Crystal record: PbSi2S (Cm)

The starting structure is that of GeP (C2/m), with P replaced by equal parts of Pb and S and Ge replaced by Si in one ordered arrangement.

Method
rev-vdW-DF2: plane-wave DFT (VASP), gave the structure
r2SCAN+rVV10: meta-GGA DFT (VASP), at the rev-vdW-DF2 geometry

Computing times, on virtual CPUs of a shared server
Method | k-points | One run
rev-vdW-DF2 (VASP) | 8×8×3 | 2.8 min on 6 CPUs
r2SCAN+rVV10 (VASP) | 8×8×3 | 6.1 min on 2 CPUs
One run is the wall time to compute the 12-atom cell from scratch, at fixed geometry with those k-points, plus any analysis of its bands, orbitals and charges, which differs between methods.

A machine-learned potential finds that this structure, once disturbed, distorts and gains at least 30 meV per atom. The density of states is a broadened average over interpolated bands, and can be 20% or more from the value at the Fermi level itself. The formation energy's elemental references include the S8 molecule.

Properties
Formation energy (eV/atom): rev-vdW-DF2 gives 0.045
Volume per atom (Å³): rev-vdW-DF2 gives 24.73
Density of states within 0.4 eV of E_F (states/eV per atom): rev-vdW-DF2 gives 0.28, r2SCAN+rVV10 gives 0.24

It has no band gap in rev-vdW-DF2, and the states at the Fermi level are mainly Pb p and Si p.

Stability
At 0 K, local-orbital LDA in the program CP2K finds no imaginary vibration at the zone centre. In rev-vdW-DF2 it is unstable against its elements.

Structure
data_PbSi2S
_symmetry_space_group_name_H-M 'Cm'
_symmetry_Int_Tables_number 8
_cell_length_a 17.089
_cell_length_b 3.418
_cell_length_c 11.51
_cell_angle_alpha 90
_cell_angle_beta 118.01
_cell_angle_gamma 90
loop_
_atom_site_label
_atom_site_fract_x
_atom_site_fract_y
_atom_site_fract_z
Si1 0.3637 0 0.0868
Si2 0.6094 0 0.8928
Si3 0.2187 0 0.0487
Si4 0.7498 0 0.9021
Si5 0.9234 0 0.4094
Si6 0.0662 0 0.5897
S1 0.9488 0 0.2404
S2 0.0217 0 0.7407
S3 0.3409 0 0.4057
Pb1 0.6221 0 0.1503
Pb2 0.4198 0 0.8957
Pb3 0.7153 0 0.6376